Orthorhombic Mn4FeCoAl6 from first principles

Mn4FeCoAl6 was modelled from Fe5CoAl6 (Cmmm) by replacing 80% of the Fe by Ru in an ordered pattern, then replacing Ru by Mn.

How was it computed?
Our DFT code relaxed the cell in PBEsol, with our DFT code's soft PAW datasets, plane waves to 420 eV, Gaussian smearing of 0.1 eV. A copy was also relaxed with the hybrid HSE06 (our DFT code) and the machine-learned potential PET-OMat-S.

Computing times, on virtual CPUs of a shared AMD EPYC server
Method | k-points | One run
PBEsol (our DFT code) | 8×8×6 | 1.8 min on 2 CPUs
v2-sregTM (VASP) | 8×8×6 | not given
r2SCAN (VASP) | 8×8×6 | not given
HSE06 (our DFT code) | 8×8×6 | 2.9 min on 16 CPUs
PET-OMat-S | n/a | under 1 s on 1 CPU
PBEsol+DMFT (w2dynamics) | 10×6×10 | not given
One run is the wall time to compute the 12-atom cell from scratch, at fixed geometry with those k-points, plus any analysis of its bands, orbitals and charges, which differs between methods. DMFT's k-points and times are for primitive cells, which can have fewer atoms, and one run covers its bands and all the iterations of its loop.

The formation energy's elemental references include antiferromagnetic fcc Mn. HSE06 tends to make a metal's bands too wide and its moments too large, so a GGA is often nearer to measurement. Bulk Mn4FeCoAl6 was computed with parallel spins. At its relaxed geometry under PBEsol, the lower of two antiparallel starts ends within 15 meV per magnetic atom, so the true order is left open.

Where are the atoms?
{"space_group": "Amm2 (No. 38)", "abc_angstrom": [5.872, 4.044, 12.214], "angles": [90, 90, 90], "sites": [["Al", "4c", 0.2585, 0, 0.5033], ["Al", "4c", 0.2407, 0, 0.1641], ["Al", "4c", 0.2488, 0, 0.8327], ["Mn", "2a", 0, 0, 0.994], ["Mn", "2a", 0, 0, 0.3392], ["Fe", "2a", 0, 0, 0.6641], ["Mn", "2b", 0.5, 0, 0.3282], ["Mn", "2b", 0.5, 0, 0.6735], ["Co", "2b", 0.5, 0, 0.0009]]}

What does the calculation predict?
Method | Formation energy (eV/atom) | Spin moment per atom (μB) | Volume per atom (Å³) | Bulk modulus (GPa)
PBEsol | −0.299 | 0.65 | 12.08 | n/a
HSE06 | n/a | 1.52 | n/a | n/a
PET-OMat-S | −0.323 | n/a | 12.41 | 147

It has no band gap in PBEsol, and the states at the Fermi level are mainly Mn d. It has none in HSE06 either. Dynamical mean-field theory (PBEsol+DMFT in w2dynamics; U = 7.3 eV and J = 0.88 eV on Co d; U = 6.6 eV and J = 0.82 eV on Fe d; U = 6 eV and J = 0.76 eV on Mn d) describes the paramagnet at 600 K. Such results depend on U and J. The paramagnet is a bad metal, in which d electrons of Mn scatter too strongly to form quasiparticles, so it has no mass enhancement. It has unscreened d moments of up to 2.0 μB.

What is known of its stability?
At 0 K, PET-OMat-S finds no imaginary vibration at the zone centre.